Monoclinic Ta4NbMoC6 from first principles

This crystal was derived from Ta2MoC3 (C2/m; itself made from TaC by substitution) by replacing 50% of the Mo by Nb in an ordered pattern.

Method
VASP relaxed the cell in r2SCAN, with PBE PAW potentials (C, Nb_sv, Mo_sv, Ta_pv), a 520 eV cutoff, Gaussian smearing of 0.1 eV. A copy was also relaxed with the machine-learned potential PET-MAD-S 1.6.

Computing times, on virtual CPUs of a shared Intel Xeon server
Method | k-points | One run
r2SCAN (VASP) | 10×5×10 | not given
r2SCAN (GPAW) | 10×5×10 | 13 min on 8 CPUs
r2SCAN+rVV10 (VASP) | 10×5×10 | not given
PET-MAD-S 1.6 | n/a | under 1 s on 1 CPU
One run is the wall time to compute the 12-atom cell from scratch, at fixed geometry with those k-points, plus any analysis of its bands, orbitals and charges, which differs between methods.

The formation energy's elemental references include diamond-cubic C. The density of states is a broadened average over interpolated bands, and can be 20% or more from the value at the Fermi level itself.

Structure
{"space_group": "Cm (No. 8)", "abc_angstrom": [13.745, 3.153, 6.295], "angles": [90, 103.28, 90], "sites": [["C", "2a", 0.5001, 0, 0.7497], ["C", "2a", 0.8339, 0, 0.419], ["C", "2a", 0.1655, 0, 0.5802], ["C", "2a", 0.1644, 0, 0.085], ["C", "2a", 0.5007, 0, 0.251], ["C", "2a", 0.8353, 0, 0.9162], ["Nb", "2a", 0.6694, 0, 0.8374], ["Mo", "2a", 0.3297, 0, 0.1551], ["Ta", "2a", 0.9969, 0, 0.4953], ["Ta", "2a", 0.3326, 0, 0.6742], ["Ta", "2a", 0.6724, 0, 0.3344], ["Ta", "2a", 0.9991, 0, 0.0026]]}

Properties
Formation energy (eV/atom): r2SCAN gives −0.592, PET-MAD-S 1.6 gives −0.598
Volume per atom (Å³): r2SCAN gives 11.06, PET-MAD-S 1.6 gives 11.03
Bulk modulus (GPa): PET-MAD-S 1.6 gives 257
Density of states within 0.4 eV of E_F (states/eV per atom): r2SCAN gives 0.32

It has no band gap in r2SCAN, and the states at the Fermi level are mainly Ta d and Mo d.

Stability
At 0 K, PET-MAD-S 1.6 finds it unstable, with imaginary vibration in a supercell of 24 atoms (down to 195i cm⁻¹).